Monoclinic Cd4Hg2S3Se3 from first principles

Cd4Hg2S3Se3 was modelled from Cd4Hg2S3Te3 (Cm; itself made from CdS by substitution) by replacing Te by Se.

Our DFT code relaxed the cell in r2SCAN, with our DFT code's soft PAW datasets, plane waves to 500 eV, Gaussian smearing of 0.02 eV. That geometry also served for the hybrid HSE06 (VASP). A copy was also relaxed with PBEsol (our DFT code).

Computing times, on virtual CPUs of a shared AMD EPYC server
Method | k-points | One run
r2SCAN (our DFT code) | 6×4×6 | 2.1 min on 2 CPUs
PBEsol (our DFT code) | 6×4×6 | 2.7 min on 1 CPU
SCAN (VASP) | 6×4×6 | not given
HSE06 (VASP) | 3×2×3 | not given
HISS (our DFT code) | 4×3×4 | 83 s on 4 CPUs
One run is the wall time to compute the 12-atom cell from scratch, at fixed geometry with those k-points, plus any analysis of its bands, orbitals and charges, which differs between methods. Semilocal runs correct the energies, forces and stresses of HISS (our DFT code) for a coarse k-mesh, and a single run's time leaves them out.

Spin-orbit coupling is left out of the properties listed below, though the crystal holds Hg. The formation energy's elemental references include the S8 molecule.

Monoclinic, Cm (No. 8), with a = 22.101 Å, b = 4.264 Å, c = 6.953 Å, β = 90.0°
S 2a (0.4450, 0, 0.881), 2a (0.8905, 0, 0.380), 2a (0.1089, 0, 0.877)
Cd 2a (0.7814, 0, 0.492), 2a (0.2186, 0, 0.991), 2a (0.1106, 0, 0.510), 2a (0.5553, 0, 0.991)
Se 2a (0.7788, 0, 0.873), 2a (0.2221, 0, 0.373), 2a (0.5546, 0, 0.374)
Hg 2a (0.4417, 0, 0.511), 2a (0.8924, 0, 0.010)

Property | Method and value
Band gap (eV) | r2SCAN gives 0.63, HSE06 gives 1.18, PBEsol gives 0.18
Formation energy (eV/atom) | r2SCAN gives −0.597, PBEsol gives −0.459
Volume per atom (Å³) | r2SCAN gives 27.30, PBEsol gives 26.59
Bulk modulus (GPa) | PBEsol gives 56
Harmonic-mean electron mass (m_e) | r2SCAN gives 0.076
Harmonic-mean hole mass (m_e) | r2SCAN gives 0.22

In r2SCAN the gap is direct; the valence edge is mainly Se p and S p; the conduction edge is mainly Cd s and Hg s. The hybrid HISS in our DFT code disagrees on the band gap, giving 1.57 eV.

At 0 K, r2SCAN finds no imaginary vibration at the zone centre.